Relaxed structures: MgCdIn4O8

In MgCdIn4O8, one In atom in 8 (6-fold site) was replaced by Ti, Ge or Pb. All runs used one cell of 28 atoms, in which the atoms and the lattice relaxed.

MgCdIn4O8 (C2/m), relaxed in r2SCAN:
{"group": "C2/m", "cell": {"a": 10.995, "b": 6.449, "c": 6.348, "beta": 124.93}, "sites": [["Cd", "2b", 0, 0.5, 0], ["In", "4f", 0.25, 0.25, 0.5], ["In", "4i", 0.1168, 0, 0.8652], ["Mg", "2d", 0, 0.5, 0.5], ["O", "4i", 0.2423, 0.5, 0.7303], ["O", "4i", 0.248, 0, 0.7265], ["O", "8j", 0.0114, 0.266, 0.2777]]}

MgCdIn4O8 (C2/m), relaxed in PBEsol:
{"group": "C2/m", "cell": {"a": 10.994, "b": 6.454, "c": 6.337, "beta": 124.94}, "sites": [["Cd", "2b", 0, 0.5, 0], ["In", "4f", 0.25, 0.25, 0.5], ["In", "4i", 0.1162, 0, 0.8651], ["Mg", "2d", 0, 0.5, 0.5], ["O", "4i", 0.2418, 0.5, 0.7299], ["O", "4i", 0.2484, 0, 0.7275], ["O", "8j", 0.0113, 0.2665, 0.2771]]}

MgCdIn4O8 (C2/m), relaxed in HSE06:
{"group": "C2/m", "cell": {"a": 10.988, "b": 6.437, "c": 6.34, "beta": 124.9}, "sites": [["Cd", "2b", 0, 0.5, 0], ["In", "4f", 0.25, 0.25, 0.5], ["In", "4i", 0.1167, 0, 0.8645], ["Mg", "2d", 0, 0.5, 0.5], ["O", "4i", 0.2434, 0.5, 0.7316], ["O", "4i", 0.248, 0, 0.7265], ["O", "8j", 0.0118, 0.2651, 0.2776]]}

Ti substituting for In (6-fold site) in MgCdIn4O8 (C2/m), 1 in 8, relaxed in r2SCAN:
28
Lattice="-1.856 -3.2158 -5.2424 -1.8571 3.1874 -5.2244 9.0608 3.1856 -5.163" pbc="T T T"
O 2.626 1.458 -11.892
O 5.473 3.035 -11.905
In 3.516 3.15 -11.111
In 5.483 0.007 -9.716
O -1.955 -0.157 -8.997
O 3.533 -0.016 -9.009
O 0.84 1.472 -8.985
O 3.634 3.187 -9.006
O 6.364 1.726 -8.928
O 6.484 4.735 -8.866
Mg -0.071 -0.051 -7.853
In 2.674 1.579 -7.815
Mg 5.419 3.208 -7.777
O -1.137 -1.578 -6.764
O -1.016 1.431 -6.702
O 1.714 -0.03 -6.624
O 4.508 1.685 -6.645
O 1.815 3.173 -6.621
O 7.303 3.315 -6.633
In -0.135 3.15 -5.914
Cd -1.857 -0.014 -5.233
Cd 3.602 3.186 -5.194
In 1.832 0.007 -4.519
O -0.125 0.123 -3.725
O 2.721 1.699 -3.738
In -0.928 -1.608 -2.621
Ti -0.929 1.594 -2.612
In 4.53 1.593 -2.582

Ti substituting for In (6-fold site) in MgCdIn4O8 (C2/m), 1 in 8, relaxed in PBEsol:
28
Lattice="-1.8583 -3.2189 -5.2319 -1.8604 3.1867 -5.2113 9.057 3.1832 -5.144" pbc="T T T"
O 2.619 1.452 -11.857
O 5.466 3.023 -11.871
In 3.505 3.148 -11.081
In 5.482 0.004 -9.688
O -1.96 -0.169 -8.974
O 3.528 -0.019 -8.991
O 0.834 1.464 -8.963
O 3.634 3.185 -8.979
O 6.361 1.728 -8.905
O 6.485 4.735 -8.837
Mg -0.077 -0.059 -7.834
In 2.669 1.575 -7.794
Mg 5.415 3.209 -7.753
O -1.146 -1.585 -6.75
O -1.022 1.423 -6.682
O 1.704 -0.034 -6.608
O 4.504 1.686 -6.624
O 1.811 3.17 -6.596
O 7.299 3.32 -6.613
In -0.144 3.147 -5.899
Cd -1.859 -0.016 -5.222
Cd 3.598 3.185 -5.178
In 1.834 0.003 -4.506
O -0.128 0.127 -3.716
O 2.72 1.699 -3.73
In -0.929 -1.609 -2.616
Ti -0.93 1.593 -2.606
In 4.528 1.592 -2.572

Ge substituting for In (6-fold site) in MgCdIn4O8 (C2/m), 1 in 8, relaxed in r2SCAN:
28
Lattice="-1.8527 -3.217 -5.2288 -1.8386 3.1747 -5.2076 9.0494 3.1989 -5.1586" pbc="T T T"
O 2.64 1.451 -11.862
O 5.509 2.996 -11.91
In 3.547 3.133 -11.093
In 5.492 0.01 -9.698
O -1.964 -0.194 -8.952
O 3.542 -0.016 -8.99
O 0.842 1.473 -8.966
O 3.647 3.184 -8.987
O 6.35 1.724 -8.916
O 6.533 4.73 -8.825
Mg -0.068 -0.051 -7.834
In 2.679 1.578 -7.798
Mg 5.426 3.208 -7.761
O -1.175 -1.574 -6.77
O -0.992 1.433 -6.679
O 1.711 -0.027 -6.608
O 4.516 1.684 -6.629
O 1.816 3.173 -6.605
O 7.323 3.351 -6.643
In -0.134 3.147 -5.897
Cd -1.846 -0.021 -5.218
Cd 3.605 3.187 -5.183
In 1.811 0.024 -4.502
O -0.151 0.161 -3.685
O 2.718 1.706 -3.733
In -0.926 -1.609 -2.614
Ge -0.919 1.587 -2.604
In 4.525 1.599 -2.579

Ge substituting for In (6-fold site) in MgCdIn4O8 (C2/m), 1 in 8, relaxed in PBEsol:
28
Lattice="-1.858 -3.2233 -5.2181 -1.841 3.1773 -5.1957 9.0547 3.2063 -5.1414" pbc="T T T"
O 5.506 3.005 -11.871
O 2.635 1.448 -11.829
In 3.536 3.137 -11.065
In 5.495 0.014 -9.669
O 3.539 -0.018 -8.974
O 3.648 3.187 -8.962
O -1.965 -0.193 -8.935
O 0.841 1.47 -8.946
O 6.352 1.731 -8.895
O 6.529 4.735 -8.807
Mg -0.07 -0.052 -7.815
In 2.678 1.58 -7.778
Mg 5.426 3.212 -7.74
O -1.173 -1.575 -6.749
O -0.997 1.429 -6.66
O 1.707 -0.026 -6.593
O 4.515 1.69 -6.609
O 1.817 3.178 -6.582
O 7.321 3.354 -6.621
In -0.14 3.147 -5.886
Cd -1.85 -0.023 -5.207
Cd 3.607 3.192 -5.169
In 1.82 0.024 -4.49
O -0.15 0.155 -3.684
O 2.721 1.712 -3.726
In -0.929 -1.612 -2.609
Ge -0.921 1.589 -2.598
In 4.527 1.603 -2.571

Ge substituting for In (6-fold site) in MgCdIn4O8 (C2/m), 1 in 8, relaxed in HSE06:
28
Lattice="-1.8559 -3.2111 -5.2225 -1.8396 3.1703 -5.2029 9.0471 3.198 -5.1491" pbc="T T T"
O 5.504 2.998 -11.893
O 2.63 1.456 -11.846
In 3.544 3.131 -11.083
In 5.486 0.016 -9.678
O 3.539 -0.014 -8.977
O 0.843 1.479 -8.955
O 3.636 3.181 -8.982
O -1.975 -0.193 -8.948
O 6.352 1.722 -8.903
O 6.533 4.732 -8.813
Mg -0.069 -0.048 -7.825
In 2.676 1.579 -7.787
Mg 5.421 3.205 -7.749
O -1.181 -1.575 -6.762
O -1 1.435 -6.672
O 1.715 -0.024 -6.592
O 4.509 1.678 -6.62
O 1.813 3.171 -6.597
O 7.327 3.35 -6.626
In -0.134 3.141 -5.897
Cd -1.848 -0.02 -5.213
Cd 3.604 3.184 -5.176
In 1.808 0.027 -4.491
O -0.152 0.159 -3.682
O 2.722 1.701 -3.729
In -0.928 -1.606 -2.611
Ge -0.92 1.585 -2.601
In 4.524 1.599 -2.575

Pb substituting for In (6-fold site) in MgCdIn4O8 (C2/m), 1 in 8, relaxed in r2SCAN:
28
Lattice="-1.8502 -3.2373 -5.2329 -1.8571 3.2599 -5.2444 9.2187 3.248 -5.2453" pbc="T T T"
O 2.726 1.544 -11.932
O 5.556 3.324 -11.881
In 3.586 3.28 -11.17
In 5.536 0.017 -9.76
O -1.813 0.064 -9.077
O 3.673 3.256 -9.06
O 6.4 4.757 -9.064
O 3.593 0.011 -9.035
O 0.944 1.533 -9.024
O 6.475 1.729 -9.039
Mg 0.025 0.04 -7.853
In 2.756 1.635 -7.861
Mg 5.486 3.231 -7.869
O -0.889 -1.486 -6.658
O 1.839 0.015 -6.662
O -0.963 1.541 -6.683
O 4.568 1.738 -6.699
O 1.919 3.26 -6.688
O 7.324 3.206 -6.645
In -0.025 3.253 -5.962
Cd -1.854 0.011 -5.239
Cd 3.681 3.254 -5.245
In 1.926 -0.01 -4.552
O -0.045 -0.054 -3.842
O 2.785 1.727 -3.791
In -0.925 -1.619 -2.616
Pb -0.929 1.63 -2.622
In 4.609 1.624 -2.623

Pb substituting for In (6-fold site) in MgCdIn4O8 (C2/m), 1 in 8, relaxed in PBEsol:
28
Lattice="-1.8527 -3.2401 -5.2246 -1.8591 3.2599 -5.2346 9.2121 3.249 -5.2291" pbc="T T T"
O 2.719 1.537 -11.905
O 5.551 3.315 -11.852
In 3.571 3.277 -11.146
In 5.535 0.019 -9.735
O -1.819 0.055 -9.058
O 3.585 0.01 -9.021
O 0.937 1.528 -9.01
O 6.468 1.735 -9.018
O 3.672 3.256 -9.038
O 6.401 4.757 -9.043
Mg 0.02 0.037 -7.839
In 2.75 1.634 -7.844
Mg 5.48 3.232 -7.849
O 1.829 0.013 -6.65
O -0.968 1.534 -6.67
O 4.563 1.74 -6.679
O 1.915 3.259 -6.667
O -0.901 -1.488 -6.646
O 7.319 3.214 -6.63
In -0.035 3.25 -5.953
Cd -1.856 0.01 -5.23
Cd 3.677 3.254 -5.232
In 1.929 -0.008 -4.542
O -0.05 -0.046 -3.836
O 2.782 1.732 -3.783
In -0.926 -1.62 -2.612
Pb -0.93 1.63 -2.617
In 4.606 1.625 -2.615

Pb substituting for In (6-fold site) in MgCdIn4O8 (C2/m), 1 in 8, relaxed in HSE06:
28
Lattice="-1.8449 -3.2315 -5.2292 -1.8603 3.2557 -5.2388 9.2059 3.2294 -5.2386" pbc="T T T"
O 2.714 1.545 -11.917
O 5.543 3.313 -11.865
In 3.584 3.273 -11.163
In 5.529 0.003 -9.749
O -1.818 0.063 -9.079
O 3.655 3.246 -9.057
O 6.387 4.745 -9.056
O 3.586 0.006 -9.024
O 0.947 1.529 -9.018
O 6.464 1.71 -9.027
In 2.75 1.627 -7.853
Mg 5.479 3.219 -7.862
Mg 0.022 0.035 -7.845
O -0.886 -1.491 -6.65
O -0.964 1.543 -6.68
O 4.554 1.725 -6.689
O 1.914 3.247 -6.683
O 1.846 0.008 -6.649
O 7.319 3.19 -6.627
In -0.028 3.25 -5.958
Cd -1.853 0.012 -5.234
Cd 3.673 3.243 -5.239
In 1.917 -0.02 -4.543
O -0.042 -0.06 -3.842
O 2.787 1.709 -3.79
In -0.922 -1.616 -2.615
Pb -0.93 1.628 -2.619
In 4.603 1.615 -2.619
